Relaxed structures: MnCoGe

Films of MnCoGe with (10-10) faces were cut to different thicknesses. Each has the bulk's composition, and bare surfaces. The in-plane lattice was held at the bulk's, and all atoms relaxed.

The (10-10) surface of MnCoGe (P63/mmc), 3.5 Å film, spin-polarized, relaxed in PBEsol:
6
Lattice="4.0206 0 0 0 5.021 0 0 0 15.3212" pbc="T T F"
Ge 0 3.766 6.294
Co 0 1.255 6.74
Mn 2.01 0 7.661
Mn 2.01 2.51 7.661
Co 0 3.766 8.581
Ge 0 1.255 9.027

The (10-10) surface of MnCoGe (P63/mmc), 3.5 Å film, spin-polarized, relaxed in r2SCAN (doubtful):
6
Lattice="4.0671 0 0 0 5.3342 0 0 0 15.3212" pbc="T T F"
Co 0 1.334 6.506
Ge 0 4.001 6.451
Mn 2.034 0 7.661
Mn 2.034 2.667 7.661
Co 0 4.001 8.815
Ge 0 1.334 8.87

The (10-10) surface of MnCoGe (P63/mmc), 7.0 Å film, spin-polarized, relaxed in PBEsol:
12
Lattice="4.0206 0 0 0 5.021 0 0 0 18.803" pbc="T T F"
Co 0 1.255 6.539
Ge 0 3.766 6.496
Mn 2.01 0.001 7.579
Mn 2.01 2.509 7.579
Ge 0 1.255 8.813
Co 0 3.766 8.883
Co 2.01 1.255 9.92
Ge 2.01 3.766 9.99
Mn 0 2.512 11.224
Mn 0 5.02 11.224
Ge 2.01 1.255 12.307
Co 2.01 3.766 12.264

The (10-10) surface of MnCoGe (P63/mmc), 7.0 Å film, spin-polarized, relaxed in r2SCAN (doubtful):
12
Lattice="4.0671 0 0 0 5.3342 0 0 0 18.803" pbc="T T F"
Co 0 1.334 6.441
Ge 0 4.001 6.45
Mn 2.034 0.017 7.587
Mn 2.034 2.65 7.587
Ge 0 1.334 8.778
Co 0 4.001 8.875
Co 2.034 1.334 9.928
Ge 2.034 4.001 10.025
Mn 0 2.685 11.216
Mn 0 5.317 11.216
Ge 2.034 1.334 12.353
Co 2.034 4.001 12.362

The (10-10) surface of MnCoGe (P63/mmc), 10.4 Å film, spin-polarized, relaxed in PBEsol:
18
Lattice="4.0206 0 0 0 5.021 0 0 0 22.2848" pbc="T T F"
Co 0 1.255 6.539
Ge 0 3.766 6.464
Mn 2.01 2.512 7.586
Mn 2.01 5.02 7.586
Ge 0 1.255 8.809
Co 0 3.766 8.852
Co 2.01 1.255 9.983
Ge 2.01 3.766 9.968
Mn 0 0 11.142
Mn 0 2.51 11.142
Ge 2.01 1.255 12.317
Co 2.01 3.766 12.301
Co 0 1.255 13.433
Ge 0 3.766 13.476
Mn 2.01 0.001 14.699
Mn 2.01 2.509 14.699
Co 0 3.766 15.746
Ge 0 1.255 15.821

The (10-10) surface of MnCoGe (P63/mmc), 10.4 Å film, spin-polarized, relaxed in r2SCAN (doubtful):
18
Lattice="4.0671 0 0 0 5.3342 0 0 0 22.2848" pbc="T T F"
Co 0 1.334 6.428
Ge 0 4.001 6.406
Mn 2.034 0.01 7.557
Mn 2.034 2.657 7.557
Ge 0 1.334 8.753
Co 0 4.001 8.85
Co 2.034 1.334 9.972
Ge 2.034 4.001 9.953
Mn 0 0 11.142
Mn 0 2.667 11.142
Ge 2.034 1.334 12.331
Co 2.034 4.001 12.313
Co 0 1.334 13.435
Ge 0 4.001 13.531
Mn 2.034 2.677 14.728
Mn 2.034 5.324 14.728
Ge 0 1.334 15.879
Co 0 4.001 15.857

The (10-10) surface of MnCoGe (P63/mmc), 13.9 Å film, spin-polarized, relaxed in PBEsol:
24
Lattice="4.0206 0 0 0 5.021 0 0 0 25.7666" pbc="T T F"
Co 0 1.255 6.538
Ge 0 3.766 6.47
Mn 2.01 2.511 7.583
Mn 2.01 5.02 7.583
Ge 0 1.255 8.809
Co 0 3.766 8.861
Co 2.01 1.255 9.982
Ge 2.01 3.766 9.96
Mn 0 2.511 11.152
Mn 0 5.02 11.152
Ge 2.01 1.255 12.302
Co 2.01 3.766 12.288
Co 0 1.255 13.478
Ge 0 3.766 13.465
Mn 2.01 0.001 14.615
Mn 2.01 2.51 14.615
Ge 0 1.255 15.807
Co 0 3.766 15.784
Co 2.01 1.255 16.906
Ge 2.01 3.766 16.958
Mn 0 0.001 18.183
Mn 0 2.51 18.183
Co 2.01 3.766 19.229
Ge 2.01 1.255 19.297

The (10-10) surface of MnCoGe (P63/mmc), 13.9 Å film, spin-polarized, relaxed in r2SCAN (doubtful):
24
Lattice="4.0671 0 0 0 5.3342 0 0 0 25.7666" pbc="T T F"
Co 0 1.334 6.419
Ge 0 4.001 6.394
Mn 2.034 0.011 7.549
Mn 2.034 2.656 7.549
Ge 0 1.334 8.742
Co 0 4.001 8.836
Ge 2.034 4.001 9.939
Co 2.034 1.334 9.971
Mn 0 2.669 11.122
Mn 0 5.333 11.122
Ge 2.034 1.334 12.305
Co 2.034 4.001 12.296
Co 0 1.334 13.471
Ge 0 4.001 13.462
Mn 2.034 0.002 14.645
Mn 2.034 2.665 14.645
Ge 0 1.334 15.828
Co 0 4.001 15.795
Co 2.034 1.334 16.93
Ge 2.034 4.001 17.024
Mn 0 2.679 18.217
Mn 0 5.323 18.217
Co 2.034 4.001 19.348
Ge 2.034 1.334 19.372
